Crystal record: Sr2VNbO6 (P4/mmm)

The starting structure is that of SrVO3 (Pm-3m), with 1/2 of the V replaced by Nb in one ordered arrangement.

Method
Structure relaxed by PBE in the program Quantum ESPRESSO. Also run on that structure: PBE+U (VASP; U = 3.25 eV on V d). Relaxed separately: the machine-learned potential PET-OMat-S.

Computing times, on virtual CPUs of a shared server
Method | k-points | One run
PBE (Quantum ESPRESSO) | 5×5×8 | 4.1 min on 8 CPUs
PBE+U (VASP) | 5×5×8 | not given
PET-OMat-S | n/a | under 1 s on 1 CPU
One run is the wall time to compute the 10-atom cell from scratch, at fixed geometry with those k-points, plus any analysis of its bands, orbitals and charges, which differs between methods.

A machine-learned potential finds that this structure, once disturbed, distorts and gains at least 11 meV per atom. The density of states is a broadened average over interpolated bands, and can be 20% or more from the value at the Fermi level itself. PBE often misses the gap of magnetic compounds like this one. The spins were started parallel, and another order may lie lower.

Structure
{"space_group": "P4/mmm (No. 123)", "abc_angstrom": [5.629, 5.629, 3.983], "angles": [90, 90, 90], "sites": [["O", "4k", 0.2492, 0.2492, 0.5], ["O", "1a", 0, 0, 0], ["O", "1c", 0.5, 0.5, 0], ["V", "1d", 0.5, 0.5, 0.5], ["Sr", "2f", 0, 0.5, 0], ["Nb", "1b", 0, 0, 0.5]]}

Properties
Property | Method and value
Formation energy (eV/atom) | PBE gives −2.808
Spin moment per atom (μB) | PBE gives 0.19, PBE+U gives 0.20
Volume per atom (Å³) | PBE gives 12.62, PET-OMat-S gives 13.12
Bulk modulus (GPa) | PET-OMat-S gives 151
Density of states at E_F (states/eV per atom) | PBE gives 0.27, PBE+U gives 0.11

It has no band gap in PBE, and the states at the Fermi level are mainly V d.

Stability
At 0 K, PET-OMat-S finds it unstable, with imaginary vibration at the zone centre (down to 97i cm⁻¹).